Computed properties of TaCoAl (Cmmm)

The starting structure is that of TiAl2 (Cmmm), with half of the Al replaced by Co and Ti replaced by Ta in one ordered arrangement.

VASP relaxed the cell in PBEsol, with PBE PAW potentials (Al, Co, Ta_pv), a 450 eV cutoff, Gaussian smearing of 0.1 eV. A copy was also relaxed with the machine-learned potential MACE-MPA-0.

Computing times, on virtual CPUs of a shared server
Method | k-points | One run
PBEsol (VASP) | 10×10×10 | 3.1 min on 1 CPU
r2SCAN (VASP) | 10×10×10 | 2.3 min on 16 CPUs
MACE-MPA-0 | n/a | under 1 s on 1 CPU
One run is the wall time to compute the 6-atom cell from scratch, at fixed geometry with those k-points, plus any analysis of its bands, orbitals and charges, which differs between methods.

A machine-learned potential finds that this structure, once disturbed, distorts and gains at least 25 meV per atom. The density of states is a broadened average over interpolated bands, and can be 20% or more from the value at the Fermi level itself. The properties listed below are for a state with no moment on Co. The k-mesh alone can make changes of about 3% in the density of states, so its trend here is hardly resolved.

The crystal is orthorhombic (Cmmm). Its primitive cell in extended XYZ format, in Å:
6
Lattice="1.9007 -5.9503 0 1.9007 5.9503 0 0 0 3.6948" pbc="T T T"
Al 1.901 0 0
Al 0 0 1.847
Co 1.901 -1.996 1.847
Co 1.901 1.996 1.847
Ta 1.901 -3.966 0
Ta 1.901 3.966 0

Formation energy (eV/atom): PBEsol gives −0.205, MACE-MPA-0 gives −0.196
Volume per atom (Å³): PBEsol gives 13.93, MACE-MPA-0 gives 14.27
Bulk modulus (GPa): MACE-MPA-0 gives 174
Density of states at E_F (states/eV per atom): PBEsol gives 0.79

It has no band gap in PBEsol, and the states at the Fermi level are mainly Co d and Ta d.

At 0 K, MACE-MPA-0 finds it unstable, with imaginary vibration in a supercell of 48 atoms (down to 77i cm⁻¹).